Relaxed structures: ScYO3

One point defect at a time was put into ScYO3: Sc vacancy; Y vacancy; Sc-on-Y antisite. The perfect cell has 30 atoms. Its lattice was held, and the atoms relaxed.

A neutral Sc vacancy in ScYO3 (R3c), 30-atom cell, spin-polarized, relaxed in PBEsol (VASP):
29
Lattice="-5.5406 0 0 -2.7703 -4.7983 0 0 0 14.2952" pbc="T T T"
Y 0 0 0.214
Sc -5.541 -3.199 0.65
O -6.544 -4.677 1.554
O -3.759 -3.328 1.554
O -6.319 -1.591 1.554
Y -2.77 -1.599 2.432
O -2.078 -2.914 4.181
O -4.255 -1.542 4.181
O -1.979 -0.342 4.181
Y -5.541 -3.199 4.787
Sc -2.77 -1.599 5.678
O -6.221 -4.656 6.514
O -3.939 -3.059 6.514
O -6.462 -1.881 6.514
Y 0 0 7.199
Sc -5.541 -3.199 7.954
O -4.387 -4.627 8.867
O -7.354 -3.484 8.867
O -4.881 -1.485 8.867
Y -2.77 -1.599 9.555
Sc 0 0 10.326
O -3.429 -3.071 11.202
O -1.166 -1.434 11.202
O -3.716 -0.293 11.202
Y -5.541 -3.199 11.866
Sc -2.77 -1.599 12.678
O -4.827 -4.67 13.521
O -7.171 -3.081 13.521
O -4.623 -1.846 13.521

A neutral Sc-on-Y antisite in ScYO3 (R3c), 30-atom cell, relaxed in PBEsol (VASP):
30
Lattice="-5.5406 0 0 -2.7703 -4.7983 0 0 0 14.2952" pbc="T T T"
Sc 0 0 0.125
Sc -5.541 -3.199 0.726
O -6.712 -4.641 1.649
O -3.706 -3.492 1.649
O -6.204 -1.463 1.649
Y -2.77 -1.599 2.371
Sc 0 0 3.128
O -2.099 -3.083 4.054
O -4.391 -1.439 4.054
O -1.822 -0.276 4.054
Y -5.541 -3.199 4.791
Sc -2.77 -1.599 5.52
O -6.205 -4.69 6.463
O -3.918 -3.029 6.463
O -6.5 -1.878 6.463
Y 0 0 7.194
Sc -5.541 -3.199 7.929
O -4.385 -4.619 8.866
O -7.348 -3.489 8.866
O -4.888 -1.488 8.866
Y -2.77 -1.599 9.563
Sc 0 0 10.344
O -3.445 -3.064 11.239
O -1.165 -1.451 11.239
O -3.701 -0.283 11.239
Y -5.541 -3.199 11.935
Sc -2.77 -1.599 12.719
O -4.728 -4.677 13.617
O -7.227 -3.163 13.617
O -4.667 -1.756 13.617
